Relaxed structures from a DFT study of W on Zr's site in ZrO2 (P42/nmc)

They can include metastable forms and reference structures, such as a clean host or a free molecule. Learned potentials proposed many of the starting structures, and made any amorphous part.

A periodic cell (O96WZr47, charge -3, atomic moments summing to 0.9 μB), relaxed in r2SCAN:
144
Lattice="0 -7.2017 10.4544 7.2017 -10.8025 0 7.2017 10.8025 0" pbc="T T T"
O 4.548 -2.722 0.222
O 0.919 0.852 0.235
O 4.54 -6.332 0.285
O 8.11 -6.339 0.315
O 8.104 -2.709 0.295
O 11.69 -2.718 0.264
O 4.571 0.903 0.296
O 8.119 0.906 0.278
O 11.7 0.885 0.288
O 4.513 4.522 0.256
O 8.137 4.523 0.274
O 8.162 8.112 0.284
Zr 4.559 -0.928 1.246
Zr 8.196 -8.179 1.308
Zr 4.599 -4.517 1.289
Zr 8.171 -4.546 1.326
Zr 11.772 -4.505 1.324
Zr 1.014 -0.894 1.344
Zr 8.175 -0.889 1.328
Zr 11.78 -0.918 1.318
Zr 4.502 2.698 1.325
Zr 8.169 2.716 1.301
Zr 11.775 2.666 1.335
Zr 8.169 6.324 1.311
O 9.929 -7.774 2.241
O 2.807 -1.14 2.242
O 6.404 -8.084 2.342
O 2.789 -4.467 2.322
O 6.367 -4.542 2.324
O 9.977 -0.875 2.333
O 13.597 -0.891 2.326
O 6.317 -0.789 2.317
O 6.344 2.685 2.279
O 9.964 2.69 2.326
O 6.369 6.326 2.318
O 9.97 -4.455 2.352
O 4.685 -2.745 2.791
O 8.3 -9.932 2.857
O 4.556 -6.299 2.893
O 11.776 -2.672 2.889
O 8.159 -2.643 2.887
O 8.183 0.898 2.885
O 11.819 0.924 2.899
O 8.185 4.531 2.857
O 4.601 4.552 2.883
O 8.144 -6.18 2.955
O 0.957 -2.742 2.956
O 4.405 1.065 2.953
Zr 6.519 -9.893 3.844
Zr 2.898 -2.675 3.803
Zr 6.283 0.925 3.816
Zr 6.35 -6.276 3.929
Zr 9.979 -6.325 3.892
Zr 2.749 -6.237 3.941
Zr 6.395 -2.658 3.948
Zr 9.982 -2.711 3.928
Zr 9.981 0.914 3.936
Zr 6.384 4.508 3.91
Zr 13.584 -2.678 3.982
W 3.03 0.738 4.552
O 6.706 2.726 4.799
O 6.298 -11.618 4.941
O 6.356 -8.111 4.943
O 6.385 -4.467 4.94
O 13.495 -4.534 4.936
O 6.504 -0.864 4.917
O 10.04 -0.925 4.91
O 9.99 2.767 4.917
O 10.01 -8.045 4.978
O 9.996 -4.517 4.959
O 2.735 -4.416 4.953
O 2.354 -1.134 5.018
O 4.583 -2.649 5.404
O 4.448 -9.863 5.538
O 8.201 -9.879 5.486
O 8.132 -6.3 5.528
O 11.841 -6.345 5.508
O 4.559 -6.243 5.507
O 8.194 -2.699 5.512
O 11.763 -2.708 5.519
O 4.931 1.123 5.476
O 8.22 4.566 5.498
O 8.352 0.888 5.558
O 7.792 -13.527 5.66
Zr 4.308 -0.737 6.334
Zr 4.476 -8.069 6.51
Zr 8.051 -8.088 6.525
Zr 8.098 -4.493 6.539
Zr 11.7 -4.521 6.505
Zr 4.479 -4.407 6.518
Zr 8.029 -0.877 6.548
Zr 11.681 -0.868 6.51
Zr 8.077 2.71 6.478
Zr 8.097 -11.704 6.596
Zr 11.539 -8.084 6.615
Zr 0.861 -4.493 6.562
O 2.697 -8.084 7.543
O 2.68 -4.53 7.55
O 6.296 -4.483 7.527
O 6.281 2.715 7.507
O 6.26 -11.71 7.587
O 6.294 -8.102 7.555
O 13.468 -4.552 7.589
O 9.902 -4.502 7.564
O 6.234 -0.857 7.552
O 9.892 -0.902 7.561
O 9.871 -11.779 7.689
O 9.777 -8.037 7.66
O 4.488 -9.893 8.107
O 8.078 -9.938 8.113
O 0.878 -6.322 8.103
O 4.502 -6.298 8.118
O 11.652 -6.343 8.132
O 8.063 -6.234 8.134
O 4.475 -2.826 8.114
O 8.08 -2.686 8.114
O 11.69 -2.731 8.13
O 8.074 0.905 8.124
O 4.414 0.968 8.095
O 8.085 -13.554 8.185
Zr 2.681 -9.915 9.126
Zr 6.271 -9.928 9.143
Zr 2.683 -6.318 9.095
Zr 13.478 -6.345 9.126
Zr 6.258 -2.679 9.111
Zr 9.886 -2.701 9.133
Zr 6.24 0.876 9.082
Zr 6.274 -13.545 9.166
Zr 9.848 -9.934 9.184
Zr 6.276 -6.277 9.158
Zr 9.85 -6.31 9.175
Zr 2.704 -2.705 9.167
O 2.765 -8.097 10.139
O 13.46 -8.135 10.149
O 6.33 -4.472 10.142
O 6.305 -15.353 10.183
O 6.316 -11.728 10.18
O 9.876 -11.719 10.228
O 6.321 -8.109 10.151
O 9.886 -8.113 10.211
O 2.723 -4.552 10.167
O 9.9 -4.494 10.179
O 6.312 -0.884 10.167
O 9.94 -0.905 10.165

A periodic cell (O96WZr47, charge -1, atomic moments summing to 1.1 μB), relaxed in r2SCAN:
144
Lattice="0 -7.2017 10.4544 7.2017 -10.8025 0 7.2017 10.8025 0" pbc="T T T"
O 4.499 -6.299 0.277
O 8.102 -6.303 0.277
O 4.498 -2.699 0.277
O 8.101 -2.703 0.265
O 11.7 -2.704 0.265
O 0.893 0.899 0.273
O 4.505 0.899 0.273
O 8.102 0.899 0.27
O 11.7 0.899 0.271
O 4.497 4.498 0.278
O 8.101 4.503 0.276
O 8.102 8.105 0.278
Zr 8.115 -8.109 1.323
Zr 4.497 -4.498 1.311
Zr 8.102 -4.505 1.308
Zr 11.7 -4.506 1.308
Zr 0.915 -0.891 1.325
Zr 4.485 -0.894 1.324
Zr 8.098 -0.9 1.307
Zr 11.703 -0.9 1.306
Zr 4.483 2.69 1.325
Zr 8.099 2.698 1.309
Zr 11.702 2.698 1.309
Zr 8.103 6.306 1.31
O 6.304 -8.117 2.341
O 2.698 -4.502 2.348
O 6.3 -4.502 2.34
O 9.901 -4.501 2.341
O 6.296 -0.886 2.34
O 9.901 -0.902 2.335
O 13.505 -0.887 2.338
O 6.295 2.686 2.34
O 9.9 2.701 2.341
O 6.3 6.302 2.339
O 9.899 -8.093 2.388
O 2.701 -0.91 2.389
O 8.138 -9.905 2.873
O 4.502 -6.306 2.889
O 8.097 -6.301 2.89
O 0.895 -2.702 2.892
O 4.503 -2.704 2.892
O 8.098 -2.698 2.881
O 11.704 -2.697 2.881
O 4.461 0.901 2.873
O 8.102 0.899 2.883
O 11.698 0.899 2.883
O 4.503 4.503 2.89
O 8.097 4.495 2.888
Zr 6.326 -9.902 3.904
Zr 2.699 -6.295 3.926
Zr 6.3 -6.303 3.922
Zr 9.9 -6.332 3.936
Zr 2.699 -2.674 3.939
Zr 6.301 -2.703 3.921
Zr 9.901 -2.709 3.92
Zr 13.501 -2.702 3.92
W 2.697 0.899 3.922
Zr 6.272 0.9 3.905
Zr 9.9 0.9 3.917
Zr 6.299 4.501 3.921
O 6.297 -11.707 4.949
O 6.304 -0.905 4.949
O 6.298 -8.1 4.951
O 9.904 -8.142 4.968
O 2.699 -4.503 4.963
O 6.301 -4.503 4.958
O 9.901 -4.501 4.955
O 13.503 -4.502 4.957
O 2.702 -0.863 4.968
O 9.902 -0.903 4.951
O 6.304 2.704 4.95
O 9.9 2.701 4.957
O 4.503 -9.903 5.5
O 8.091 -9.904 5.452
O 4.497 -6.302 5.504
O 8.114 -6.309 5.499
O 11.69 -6.307 5.499
O 0.912 -2.696 5.503
O 4.488 -2.698 5.502
O 8.103 -2.703 5.498
O 11.7 -2.703 5.499
O 4.515 0.899 5.455
O 8.098 0.9 5.5
O 8.104 4.502 5.505
Zr 8.108 -11.688 6.52
Zr 4.502 -8.106 6.533
Zr 8.108 -8.12 6.517
Zr 11.696 -8.118 6.517
Zr 0.903 -4.498 6.536
Zr 4.497 -4.5 6.536
Zr 8.102 -4.506 6.532
Zr 11.7 -4.505 6.533
Zr 4.492 -0.886 6.517
Zr 8.097 -0.9 6.53
Zr 11.705 -0.9 6.53
Zr 8.099 2.697 6.532
O 6.302 -11.7 7.564
O 9.901 -11.712 7.571
O 2.699 -8.104 7.577
O 6.302 -8.105 7.564
O 9.902 -8.097 7.567
O 2.699 -4.503 7.582
O 6.299 -4.503 7.567
O 9.902 -4.501 7.569
O 13.503 -4.502 7.567
O 6.297 -0.899 7.563
O 9.901 -0.899 7.568
O 6.3 2.698 7.564
O 8.101 -13.508 8.117
O 4.498 -9.903 8.119
O 8.105 -9.904 8.093
O 0.901 -6.302 8.117
O 4.497 -6.303 8.117
O 8.1 -6.299 8.111
O 11.703 -6.298 8.112
O 4.499 -2.706 8.116
O 8.1 -2.702 8.113
O 11.701 -2.701 8.114
O 4.495 0.899 8.093
O 8.102 0.899 8.119
Zr 6.302 -13.506 9.149
Zr 6.302 -9.901 9.144
Zr 9.901 -9.903 9.143
Zr 6.302 -6.302 9.147
Zr 9.901 -6.303 9.143
Zr 13.501 -6.302 9.147
Zr 6.298 -2.703 9.148
Zr 9.901 -2.702 9.149
Zr 6.298 0.901 9.145
Zr 2.699 -9.899 9.156
Zr 2.699 -6.302 9.153
Zr 2.699 -2.704 9.152
O 6.296 -15.304 10.182
O 6.3 -11.702 10.181
O 9.901 -11.703 10.178
O 2.699 -8.098 10.204
O 6.305 -8.104 10.179
O 9.901 -8.105 10.176
O 13.497 -8.105 10.18
O 2.7 -4.506 10.204
O 6.304 -4.502 10.183
O 9.901 -4.502 10.181
O 6.3 -0.9 10.18
O 9.9 -0.9 10.182

A periodic cell (O96WZr47, charge +1, atomic moments summing to 1 μB), relaxed in r2SCAN:
144
Lattice="0 -7.2017 10.4544 7.2017 -10.8025 0 7.2017 10.8025 0" pbc="T T T"
O 8.108 -6.291 0.239
O 4.499 -2.719 0.243
O 4.494 4.51 0.242
O 8.106 8.086 0.246
O 4.509 -6.319 0.265
O 8.09 -2.694 0.265
O 11.716 -2.693 0.265
O 0.914 0.9 0.306
O 4.491 0.898 0.306
O 8.088 0.896 0.26
O 11.716 0.896 0.258
O 8.091 4.484 0.265
Zr 8.127 -8.071 1.274
Zr 4.513 -4.515 1.293
Zr 8.092 -4.497 1.285
Zr 11.714 -4.498 1.284
Zr 0.929 -0.926 1.284
Zr 4.478 -0.932 1.277
Zr 8.08 -0.894 1.303
Zr 11.724 -0.895 1.303
Zr 4.473 2.727 1.281
Zr 8.082 2.684 1.308
Zr 11.723 2.683 1.308
Zr 8.091 6.29 1.292
O 6.351 -8.192 2.348
O 9.897 -7.942 2.284
O 2.702 -4.506 2.337
O 6.305 -4.505 2.332
O 9.902 -4.505 2.328
O 2.707 -1.073 2.284
O 9.902 -0.885 2.317
O 13.548 -0.821 2.35
O 6.255 2.613 2.348
O 9.903 2.681 2.324
O 6.299 6.297 2.334
O 6.254 -0.818 2.352
O 4.52 -6.343 2.872
O 8.074 -6.27 2.867
O 0.873 -2.741 2.866
O 4.531 -2.744 2.865
O 8.085 -2.664 2.871
O 11.718 -2.666 2.871
O 8.095 0.896 2.881
O 11.71 0.899 2.881
O 4.527 4.53 2.868
O 8.086 4.461 2.873
O 8.278 -9.923 2.982
O 4.325 0.906 2.982
Zr 6.32 -9.904 3.921
Zr 2.701 -6.328 3.906
Zr 6.304 -6.301 3.92
Zr 9.902 -6.261 3.856
Zr 2.701 -2.749 3.854
Zr 6.301 -2.706 3.917
Zr 9.902 -2.68 3.902
Zr 13.505 -2.705 3.917
Zr 6.284 0.894 3.92
Zr 9.903 0.897 3.888
Zr 6.299 4.497 3.919
W 2.701 0.897 4.053
O 9.917 -8.19 4.847
O 2.68 -0.818 4.846
O 2.7 -4.537 4.926
O 9.902 -4.471 4.925
O 9.9 -0.889 4.95
O 9.905 2.681 4.949
O 6.337 -11.711 4.961
O 6.332 -8.096 4.964
O 6.301 -4.503 4.954
O 13.502 -4.505 4.954
O 6.269 -0.912 4.965
O 6.263 2.701 4.962
O 4.545 -9.905 5.473
O 8.128 -9.897 5.501
O 4.503 -6.311 5.492
O 8.174 -6.32 5.479
O 11.633 -6.318 5.481
O 0.966 -2.692 5.475
O 4.426 -2.688 5.473
O 8.098 -2.697 5.486
O 11.707 -2.696 5.485
O 4.47 0.891 5.501
O 8.057 0.899 5.473
O 8.096 4.489 5.491
Zr 8.068 -11.712 6.543
Zr 4.495 -8.11 6.523
Zr 11.738 -8.1 6.548
Zr 0.905 -4.502 6.517
Zr 4.495 -4.5 6.519
Zr 8.108 -4.505 6.519
Zr 11.697 -4.505 6.517
Zr 4.539 -0.914 6.549
Zr 8.11 -0.898 6.52
Zr 11.7 -0.897 6.521
Zr 8.105 2.691 6.525
Zr 8.067 -8.094 6.552
O 9.902 -11.713 7.512
O 2.7 -8.098 7.548
O 9.903 -8.108 7.516
O 2.7 -4.487 7.545
O 6.288 -11.707 7.573
O 6.29 -8.103 7.577
O 6.303 -4.503 7.554
O 9.903 -4.526 7.554
O 13.501 -4.503 7.554
O 6.316 -0.907 7.575
O 9.903 -0.898 7.556
O 6.314 2.697 7.577
O 8.092 -13.494 8.088
O 4.497 -9.905 8.09
O 8.091 -9.907 8.106
O 0.903 -6.294 8.115
O 4.497 -6.293 8.115
O 8.092 -6.32 8.102
O 11.711 -6.322 8.101
O 4.512 -2.691 8.089
O 8.113 -2.717 8.098
O 11.693 -2.713 8.097
O 4.514 0.893 8.106
O 8.107 0.897 8.091
Zr 6.291 -13.512 9.132
Zr 2.701 -9.924 9.13
Zr 6.293 -9.905 9.146
Zr 9.903 -9.892 9.123
Zr 2.7 -6.305 9.138
Zr 9.902 -6.303 9.131
Zr 2.701 -2.69 9.115
Zr 6.314 -2.71 9.136
Zr 9.903 -2.719 9.147
Zr 6.312 0.899 9.149
Zr 6.296 -6.303 9.151
Zr 13.506 -6.303 9.15
O 9.902 -11.691 10.148
O 2.702 -4.497 10.148
O 6.311 -15.303 10.177
O 6.298 -11.71 10.179
O 2.703 -8.11 10.152
O 6.29 -8.108 10.184
O 9.903 -8.101 10.156
O 13.52 -8.106 10.186
O 6.291 -4.501 10.179
O 9.902 -4.515 10.177
O 6.306 -0.908 10.181
O 9.902 -0.918 10.173

A periodic cell (O96WZr47, charge +2), relaxed in r2SCAN:
144
Lattice="0 -7.2017 10.4544 7.2017 -10.8025 0 7.2017 10.8025 0" pbc="T T T"
O 8.112 -6.274 0.237
O 4.498 -2.734 0.245
O 4.492 4.528 0.239
O 8.111 8.071 0.246
O 4.519 -6.328 0.273
O 8.082 -2.684 0.276
O 11.724 -2.682 0.275
O 0.938 0.901 0.344
O 4.471 0.9 0.345
O 8.076 0.897 0.269
O 11.732 0.896 0.269
O 8.089 4.473 0.273
Zr 8.119 -8.04 1.265
Zr 4.514 -4.53 1.3
Zr 8.092 -4.483 1.289
Zr 11.715 -4.48 1.289
Zr 0.915 -0.956 1.27
Zr 4.488 -0.959 1.272
Zr 8.077 -0.89 1.319
Zr 11.727 -0.887 1.319
Zr 8.085 2.675 1.325
Zr 11.725 2.678 1.323
Zr 4.489 2.761 1.264
Zr 8.096 6.272 1.3
O 9.905 -8.039 2.311
O 6.306 -4.503 2.349
O 9.902 -4.516 2.343
O 2.701 -0.962 2.322
O 9.903 -0.899 2.329
O 9.906 2.697 2.343
O 6.302 6.3 2.345
O 6.356 -8.217 2.364
O 2.706 -4.492 2.36
O 6.252 -0.788 2.369
O 13.557 -0.798 2.372
O 6.25 2.594 2.368
O 4.529 -6.343 2.884
O 8.085 -6.301 2.86
O 0.883 -2.717 2.857
O 4.521 -2.708 2.858
O 8.078 -2.663 2.879
O 11.721 -2.669 2.877
O 8.114 0.903 2.892
O 11.694 0.896 2.892
O 4.524 4.51 2.859
O 8.087 4.468 2.881
O 8.302 -9.905 3.018
O 4.303 0.897 3.02
Zr 2.708 -6.33 3.928
Zr 6.312 -6.299 3.927
Zr 9.907 -6.255 3.864
Zr 2.7 -2.758 3.866
Zr 6.297 -2.712 3.925
Zr 9.898 -2.678 3.917
Zr 13.504 -2.708 3.916
W 2.701 0.895 3.926
Zr 9.903 0.9 3.905
Zr 6.303 4.503 3.92
Zr 6.267 -9.901 3.977
Zr 6.338 0.897 3.979
O 9.909 -8.295 4.823
O 2.706 -0.714 4.831
O 2.707 -4.524 4.933
O 9.901 -4.484 4.926
O 6.309 -11.735 4.981
O 6.307 -8.076 4.983
O 6.306 -4.506 4.969
O 13.505 -4.504 4.965
O 6.305 -0.933 4.982
O 9.901 -0.881 4.969
O 6.3 2.73 4.981
O 9.909 2.675 4.974
O 4.57 -9.905 5.478
O 8.049 -9.905 5.525
O 4.485 -6.299 5.509
O 8.202 -6.344 5.476
O 11.605 -6.339 5.479
O 1.002 -2.668 5.471
O 4.41 -2.667 5.469
O 8.122 -2.711 5.494
O 11.687 -2.709 5.492
O 4.57 0.898 5.527
O 8.039 0.901 5.478
O 8.125 4.505 5.506
Zr 4.491 -8.096 6.543
Zr 0.911 -4.484 6.532
Zr 4.493 -4.486 6.534
Zr 8.112 -4.519 6.527
Zr 11.7 -4.517 6.526
Zr 8.115 -0.914 6.531
Zr 11.697 -0.914 6.532
Zr 8.115 2.709 6.542
Zr 8.045 -11.703 6.566
Zr 8.046 -8.111 6.572
Zr 11.765 -8.109 6.569
Zr 4.559 -0.9 6.566
O 9.904 -11.703 7.495
O 9.906 -8.119 7.498
O 6.279 -11.71 7.598
O 2.702 -8.093 7.573
O 6.283 -8.101 7.602
O 2.701 -4.474 7.557
O 6.307 -4.506 7.564
O 9.906 -4.536 7.563
O 13.503 -4.505 7.565
O 6.326 -0.908 7.597
O 9.906 -0.905 7.573
O 6.326 2.702 7.603
O 8.087 -13.49 8.089
O 4.494 -9.907 8.092
O 8.087 -9.908 8.122
O 0.91 -6.29 8.138
O 4.494 -6.288 8.139
O 8.091 -6.324 8.109
O 11.72 -6.322 8.109
O 4.518 -2.687 8.089
O 8.117 -2.721 8.104
O 11.693 -2.719 8.104
O 4.52 0.895 8.123
O 8.114 0.894 8.092
Zr 6.29 -13.511 9.141
Zr 2.703 -9.937 9.133
Zr 9.905 -9.882 9.13
Zr 9.906 -6.299 9.134
Zr 2.702 -2.678 9.11
Zr 6.318 -2.708 9.14
Zr 6.283 -9.908 9.158
Zr 2.702 -6.307 9.177
Zr 6.297 -6.3 9.164
Zr 13.511 -6.302 9.166
Zr 9.904 -2.727 9.157
Zr 6.325 0.894 9.158
O 6.335 -15.301 10.194
O 6.296 -11.711 10.198
O 9.902 -11.677 10.153
O 2.705 -8.131 10.173
O 6.266 -8.109 10.204
O 9.904 -8.094 10.161
O 13.546 -8.109 10.204
O 2.702 -4.474 10.158
O 6.269 -4.497 10.194
O 9.905 -4.523 10.191
O 6.311 -0.908 10.196
O 9.906 -0.932 10.192

A periodic cell (O96WZr47, charge +2), relaxed in r2SCAN:
144
Lattice="0 -7.2017 10.4544 7.2017 -10.8025 0 7.2017 10.8025 0" pbc="T T T"
O 8.102 -6.266 0.247
O 4.49 4.532 0.249
O 4.511 -6.321 0.281
O 4.492 -2.72 0.259
O 8.076 -2.679 0.283
O 11.721 -2.682 0.291
O 0.924 0.911 0.339
O 8.076 0.899 0.276
O 11.727 0.899 0.277
O 8.091 4.477 0.282
O 8.109 8.078 0.257
O 4.466 0.91 0.352
Zr 8.102 -8.035 1.27
Zr 4.504 -4.523 1.302
Zr 8.087 -4.478 1.3
Zr 11.712 -4.48 1.301
Zr 0.896 -0.944 1.269
Zr 4.488 -0.941 1.285
Zr 8.07 -0.884 1.331
Zr 11.716 -0.885 1.327
Zr 8.079 2.676 1.335
Zr 11.712 2.683 1.327
Zr 4.488 2.764 1.279
Zr 8.096 6.275 1.306
O 9.893 -8.03 2.307
O 9.897 -0.897 2.339
O 2.685 -0.831 2.342
O 6.334 -8.185 2.372
O 2.701 -4.47 2.373
O 6.29 -4.481 2.356
O 9.899 -4.513 2.352
O 6.25 -0.778 2.375
O 13.544 -0.793 2.379
O 6.255 2.61 2.376
O 9.899 2.71 2.355
O 6.306 6.326 2.355
O 4.515 -6.321 2.889
O 8.08 -6.287 2.871
O 0.898 -2.674 2.864
O 4.499 -2.663 2.865
O 8.076 -2.663 2.888
O 11.718 -2.664 2.89
O 8.115 0.907 2.899
O 11.685 0.903 2.901
O 4.524 4.517 2.868
O 8.086 4.486 2.888
O 8.248 -9.858 3.003
O 4.32 0.932 3.047
Zr 2.699 -6.334 3.939
Zr 6.296 -6.313 3.92
Zr 9.905 -6.272 3.876
Zr 2.698 -2.767 3.892
Zr 6.291 -2.724 3.931
Zr 9.895 -2.688 3.928
Zr 13.503 -2.705 3.919
W 2.666 0.87 3.881
Zr 9.892 0.897 3.917
Zr 6.304 4.506 3.926
Zr 6.247 -9.904 3.987
Zr 6.33 0.896 4
O 9.956 -8.334 4.809
O 2.751 -0.696 4.842
O 2.714 -4.518 4.942
O 9.91 -4.496 4.931
O 6.308 -11.733 4.989
O 6.314 -8.081 4.991
O 6.321 -4.521 4.975
O 13.519 -4.499 4.973
O 6.337 -0.953 4.983
O 9.906 -0.886 4.977
O 6.331 2.745 4.986
O 9.91 2.674 4.984
O 4.57 -9.906 5.492
O 8.067 -9.915 5.513
O 8.231 -6.365 5.484
O 4.487 -6.303 5.516
O 11.616 -6.343 5.483
O 1.016 -2.659 5.48
O 4.427 -2.676 5.477
O 8.137 -2.724 5.503
O 11.693 -2.713 5.5
O 8.048 0.898 5.489
O 8.145 4.512 5.516
O 4.693 0.89 5.578
Zr 0.912 -4.482 6.543
Zr 4.499 -4.492 6.546
Zr 8.12 -4.533 6.529
Zr 11.7 -4.521 6.53
Zr 8.116 -0.921 6.535
Zr 11.692 -0.92 6.541
Zr 8.115 2.709 6.548
Zr 8.045 -11.701 6.581
Zr 4.487 -8.098 6.556
Zr 8.049 -8.125 6.579
Zr 11.77 -8.117 6.573
Zr 4.57 -0.902 6.577
O 9.908 -11.706 7.499
O 9.91 -8.131 7.496
O 6.279 -11.71 7.605
O 2.702 -8.092 7.587
O 6.285 -8.106 7.609
O 2.705 -4.474 7.564
O 6.313 -4.515 7.571
O 9.91 -4.539 7.571
O 13.503 -4.505 7.571
O 6.334 -0.914 7.61
O 9.905 -0.908 7.583
O 6.329 2.706 7.613
O 8.086 -13.49 8.097
O 4.492 -9.906 8.105
O 8.085 -9.913 8.123
O 0.91 -6.282 8.141
O 4.495 -6.289 8.148
O 8.093 -6.332 8.114
O 11.72 -6.321 8.116
O 4.524 -2.693 8.099
O 8.118 -2.726 8.112
O 11.692 -2.717 8.112
O 4.519 0.89 8.146
O 8.112 0.897 8.102
Zr 2.699 -9.928 9.141
Zr 9.903 -9.882 9.139
Zr 9.907 -6.298 9.138
Zr 2.705 -2.675 9.116
Zr 6.289 -13.503 9.15
Zr 6.28 -9.901 9.169
Zr 2.7 -6.301 9.187
Zr 6.301 -6.295 9.171
Zr 13.512 -6.298 9.171
Zr 6.322 -2.705 9.15
Zr 9.903 -2.722 9.163
Zr 6.325 0.896 9.168
O 6.325 -15.295 10.199
O 6.286 -11.704 10.205
O 9.898 -11.675 10.163
O 2.697 -8.127 10.191
O 6.259 -8.102 10.213
O 9.905 -8.093 10.168
O 13.544 -8.106 10.212
O 2.696 -4.468 10.161
O 6.273 -4.495 10.204
O 9.906 -4.522 10.199
O 6.312 -0.907 10.207
O 9.902 -0.925 10.203

A periodic cell (O40WZr19, charge -4), relaxed in r2SCAN:
60
Lattice="3.6008 7.2017 -5.2272 3.6008 7.2017 5.2272 7.2017 -3.6008 -5.2272" pbc="T T T"
O 9.983 2.664 -8.194
O 8.148 4.326 -7.544
Zr 9.973 4.499 -6.595
Zr 6.36 4.528 -6.429
O 9.524 2.703 -5.683
O 9.768 6.343 -5.565
O 13.475 9.858 -5.564
O 6.354 2.618 -5.548
O 6.295 6.466 -5.434
O 8.128 8.179 -5.098
O 11.587 8.165 -5.103
O 8.1 0.813 -5.02
O 7.97 4.569 -4.904
O 4.852 4.568 -4.797
Zr 11.815 6.256 -4.121
Zr 8.132 2.706 -4.016
Zr 8.202 6.427 -3.953
Zr 8.116 -0.864 -3.917
Zr 4.457 2.778 -3.88
Zr 8.069 9.92 -3.899
Zr 11.777 9.916 -3.891
Zr 4.689 6.332 -3.79
O 9.918 2.529 -3.016
O 6.29 -1.023 -2.929
O 6.302 2.733 -2.911
O 6.489 6.045 -2.901
O 9.954 6.196 -2.886
O 9.885 9.987 -2.945
O 6.267 10.073 -2.919
O 2.701 2.812 -2.748
O 8.173 8.118 -2.569
O 4.534 0.913 -2.487
O 7.983 0.919 -2.469
O 11.673 8.211 -2.429
O 8.232 4.27 -2.319
O 4.514 4.512 -2.249
O 8.141 11.734 -2.225
O 4.66 7.863 -2.127
Zr 9.863 8.126 -1.478
Zr 6.185 11.74 -1.461
Zr 2.788 0.919 -1.389
Zr 6.422 4.496 -1.415
Zr 6.292 0.986 -1.293
Zr 2.665 4.476 -1.262
Zr 9.947 4.524 -1.252
W 5.959 8.239 -0.406
O 6.187 2.777 -0.295
O 9.773 6.379 -0.322
O 2.605 2.6 -0.246
O 6.191 6.108 -0.191
O 6.591 10.226 -0.154
O 7.959 8.169 0.153
O 8.134 4.505 0.258
O 0.694 0.915 0.426
O 4.186 4.523 0.365
O 4.019 7.925 0.402
Zr 8.055 6.373 1.206
Zr 4.687 6.267 1.43
O 6.465 6.132 2.521
O 4.549 7.913 3.002
